Relaxed structures: LaPtGe2

A uniaxial stress strained LaPtGe2 along [010]. Positive strain is tensile. Indices refer to the conventional cell of the ordered crystal (Cmcm). The atoms and the rest of the lattice relaxed, so that the only stress is the imposed one.

LaPtGe2 (Cmcm), +1.2% uniaxial strain along [010], relaxed in r2SCAN (VASP):
{"group": "Cmcm", "cell": {"a": 4.4, "b": 17.503, "c": 4.41}, "sites": [["Ge", "4c", 0, 0.2501, 0.75], ["Ge", "4c", 0, 0.4635, 0.25], ["La", "4c", 0, 0.1083, 0.25], ["Pt", "4c", 0, 0.3217, 0.25]]}

LaPtGe2 (Cmcm), +1.2% uniaxial strain along [010], relaxed in PBEsol (VASP):
{"group": "Cmcm", "cell": {"a": 4.342, "b": 17.398, "c": 4.386}, "sites": [["Ge", "4c", 0, 0.2504, 0.75], ["Ge", "4c", 0, 0.4641, 0.25], ["La", "4c", 0, 0.1084, 0.25], ["Pt", "4c", 0, 0.3227, 0.25]]}

LaPtGe2 (Cmcm), +2.4% uniaxial strain along [010], relaxed in r2SCAN (VASP):
{"group": "Cmcm", "cell": {"a": 4.384, "b": 17.71, "c": 4.387}, "sites": [["Ge", "4c", 0, 0.25, 0.75], ["Ge", "4c", 0, 0.4632, 0.25], ["La", "4c", 0, 0.1082, 0.25], ["Pt", "4c", 0, 0.3224, 0.25]]}

LaPtGe2 (Cmcm), +2.4% uniaxial strain along [010], relaxed in PBEsol (VASP):
{"group": "Cmcm", "cell": {"a": 4.325, "b": 17.605, "c": 4.364}, "sites": [["Ge", "4c", 0, 0.2504, 0.75], ["Ge", "4c", 0, 0.4637, 0.25], ["La", "4c", 0, 0.1081, 0.25], ["Pt", "4c", 0, 0.3234, 0.25]]}

LaPtGe2 (Cmcm), +3.6% uniaxial strain along [010], relaxed in r2SCAN (VASP):
{"group": "Cmcm", "cell": {"a": 4.367, "b": 17.918, "c": 4.365}, "sites": [["Ge", "4c", 0, 0.25, 0.25], ["Ge", "4c", 0, 0.4628, 0.75], ["La", "4c", 0, 0.1078, 0.75], ["Pt", "4c", 0, 0.3231, 0.75]]}

LaPtGe2 (Cmcm), +3.6% uniaxial strain along [010], relaxed in PBEsol (VASP):
{"group": "Cmcm", "cell": {"a": 4.308, "b": 17.811, "c": 4.342}, "sites": [["Ge", "4c", 0, 0.2503, 0.75], ["Ge", "4c", 0, 0.4633, 0.25], ["La", "4c", 0, 0.1078, 0.25], ["Pt", "4c", 0, 0.3242, 0.25]]}

LaPtGe2 (Cmcm), +3.6% uniaxial strain along [010], other dimensions held, relaxed in r2SCAN (VASP):
{"group": "Cmcm", "cell": {"a": 4.418, "b": 17.918, "c": 4.43}, "sites": [["Ge", "4c", 0, 0.2501, 0.75], ["Ge", "4c", 0, 0.4626, 0.25], ["La", "4c", 0, 0.109, 0.25], ["Pt", "4c", 0, 0.3221, 0.25]]}

LaPtGe2 (Cmcm), +3.6% uniaxial strain along [010], other dimensions held, relaxed in PBEsol (VASP):
{"group": "Cmcm", "cell": {"a": 4.36, "b": 17.811, "c": 4.407}, "sites": [["Ge", "4c", 0, 0.2504, 0.75], ["Ge", "4c", 0, 0.4631, 0.25], ["La", "4c", 0, 0.109, 0.25], ["Pt", "4c", 0, 0.3231, 0.25]]}
